Computed properties of YGaCl6 (R-3)

YGaCl6 was built from BiAlF6 (R-3) by replacing F by Cl, then replacing Al by Ga, then replacing Bi by Y.

How was it computed?
Structure relaxed by HSE06 in the program VASP. Relaxed separately: r2SCAN (VASP) and the machine-learned potential SevenNet-0.

Computing times, on virtual CPUs of a shared AMD EPYC server
Method | k-points | One run
HSE06 (VASP) | 2×2×2 | not given
r2SCAN (VASP) | 5×5×5 | not given
GLLB-SC (GPAW) | 5×5×5 | 1.9 min on 2 CPUs
LMBJ (VASP) | 5×5×5 | not given
DD-r2SCANH (VASP) | 3×3×3 | not given
SevenNet-0 | n/a | under 1 s on 1 CPU
One run is the wall time to compute the 8-atom cell from scratch, at fixed geometry with those k-points, plus any analysis of its bands, orbitals and charges, which differs between methods. One run of DD-r2SCANH (VASP) leaves out the run for its permittivity. Semilocal runs correct the energies, forces and stresses of HSE06 (VASP) for a coarse k-mesh, and a single run's time leaves them out.

The HSE06 k-mesh is coarse, which can put its gap about 0.1 eV off.

What does the calculation predict?
Property | HSE06 | r2SCAN | SevenNet-0
Band gap (eV) | 4.33 | 3.45 | n/a
Formation energy (eV/atom) | −1.733 | −1.876 | −1.689
Volume per atom (Å³) | 24.93 | 24.42 | 26.15
Bulk modulus (GPa) | 24 | 29 | 19
Harmonic-mean electron mass (m_e) | n/a | 0.938 | n/a
Shear modulus (GPa) | 19 | 21 | 16

In HSE06 the gap is indirect; the valence edge is mainly Cl p; the conduction edge is mainly Ga s, Y d and Cl p. The hybrid DD-r2SCANH in the program VASP disagrees on the band gap, giving 5.53 eV.

What is known of its stability?
At 0 K, PBEsol in the program GPAW finds no imaginary vibration at the zone centre.

Where are the atoms?
The crystal is trigonal (R-3). Its primitive cell in JSON:
{"lattice_angstrom": [[3.1654, 1.8275, 5.7469], [-3.1654, 1.8275, 5.7469], [0.0, -3.655, 5.7469]], "species": ["Cl", "Cl", "Cl", "Cl", "Cl", "Cl", "Ga", "Y"], "fractional": [[0.7309, 0.115, 0.4174], [0.2691, 0.885, 0.5826], [0.115, 0.4174, 0.7309], [0.885, 0.5826, 0.2691], [0.4174, 0.7309, 0.115], [0.5826, 0.2691, 0.885], [0.5, 0.5, 0.5], [0.0, 0.0, 0.0]]}